Computed properties of La2Cu2SbP (P-6m2)

La2Cu2SbP was derived from La2Pt2SbP (P3m1) by replacing Pt by Cu.

Method
Our DFT code relaxed the cell in r2SCAN, with our DFT code's soft PAW datasets, plane waves to 500 eV, Gaussian smearing of 0.1 eV. A copy was also relaxed with PBEsol (our DFT code).

Computing times, on virtual CPUs of a shared AMD EPYC server
Method | k-points | One run
r2SCAN (our DFT code) | 9×9×4 | 57 s on 1 CPU
PBEsol (our DFT code) | 9×9×4 | 37 s on 1 CPU
TM (VASP) | 9×9×4 | not given
HSE06 (our DFT code) | 7×7×3 | 87 s on 2 CPUs
HISS (our DFT code) | 7×7×3 | 87 s on 2 CPUs
One run is the wall time to compute the 6-atom cell from scratch, at fixed geometry with those k-points, plus any analysis of its bands, orbitals and charges, which differs between methods.

The formation energy's elemental references include orthorhombic P. The plasma energy is the unscreened one, from the bands' slopes on the Fermi surface, which was sampled on a fine grid of its own, and not on the k-mesh. It is not the plasmon's energy, which is shifted by transitions between bands. Among metals that have been measured, Drude fits to optical data mostly come within 10% of such values for simple and noble metals. They are up to about 40% lower for transition metals and their compounds, and lower still for strongly correlated ones. The mean over directions is a root mean square, and can be far from the value in any one direction: here the values in the basal plane and along c differ by a factor of up to 1.7. The resistivity is only the part that phonons cause in a perfect, ordered crystal, by the Boltzmann equation with harmonic phonons and no thermal expansion. In tests, half of 74 compounds measured 1.1 to 2 times r2SCAN's value, or 1.2 to 2.1 times PBEsol's, in part from their defects. A quarter measured more, carbides often several times as much, and a few about a third less than was computed. With a mean free path under about 3 nm a real metal's resistivity begins to saturate. That is left out, and may be why PBEsol puts titanium's and vanadium's about 25% high. Vanadium's is 60% high in r2SCAN, which makes its coupling too strong. The mean over directions is the inverse of the mean conductivity, and is near a polycrystal's value.

Structure
The crystal is hexagonal, P-6m2 (No. 187), with a = 4.231 Å, c = 8.710 Å. Its sites are P 1e (2/3, 1/3, 0); Sb 1d (1/3, 2/3, 1/2); La 2g (0, 0, 0.237); Cu 1c (1/3, 2/3, 0), 1f (2/3, 1/3, 1/2).

Stability
At 0 K, r2SCAN finds no imaginary vibration in a supercell of 192 atoms.

Properties
Property | r2SCAN | PBEsol
Formation energy (eV/atom) | −0.962 | −0.865
Volume per atom (Å³) | 22.50 | 21.67
Resistivity from phonons at 300 K (mean over directions), in μΩ cm | 118 | 94
Drude plasma energy (mean over directions), in eV | 3.05 | 3.13

It has no band gap in r2SCAN. It has none in HSE06 or HISS either.